Relaxed structures: MgSe

In MgSe, a fraction x of the Mg atoms was replaced by Ca. Every composition used one cell of 12 atoms with 6 of these sites, and the atoms and the lattice relaxed.

CaMg5Se6 (Cm), relaxed in PBEsol:
{"group": "Cm", "cell": {"a": 7.373, "b": 12.836, "c": 7.369, "beta": 109.37}, "sites": [["Ca", "2a", 0.0035, 0, 0.9973], ["Mg", "2a", 0.4959, 0, 0.5005], ["Mg", "4b", 0.0015, 0.3344, 0.0005], ["Mg", "4b", 0.4993, 0.3288, 0.4997], ["Se", "2a", 0.1042, 0.5, 0.8691], ["Se", "2a", 0.1258, 0, 0.3986], ["Se", "4b", 0.1243, 0.3356, 0.3734], ["Se", "4b", 0.1352, 0.1796, 0.8687]]}

Ca2MgSe3 (Cc), relaxed in PBEsol:
{"group": "Cc", "cell": {"a": 7.672, "b": 13.553, "c": 7.594, "beta": 107.55}, "sites": [["Ca", "4a", 0.0833, 0.417, 0.4984], ["Ca", "4a", 0.0837, 0.2421, 0.0008], ["Mg", "4a", 0.0858, 0.0799, 0.504], ["Se", "4a", 0.4384, 0.0867, 0.6117], ["Se", "4a", 0.4651, 0.2612, 0.1139], ["Se", "4a", 0.4687, 0.4298, 0.646]]}

Ca5MgSe6 (Cm), relaxed in PBEsol:
{"group": "Cm", "cell": {"a": 7.818, "b": 13.644, "c": 7.815, "beta": 108.86}, "sites": [["Ca", "2a", 0.1684, 0.5, 0.9986], ["Ca", "4b", 0.1645, 0.3322, 0.4997], ["Ca", "4b", 0.1684, 0.1617, 0.0002], ["Mg", "2a", 0.1662, 0, 0.5023], ["Se", "2a", 0.019, 0.5, 0.6166], ["Se", "2a", 0.0478, 0, 0.1512], ["Se", "4b", 0.0448, 0.3313, 0.1218], ["Se", "4b", 0.0467, 0.1557, 0.6189]]}
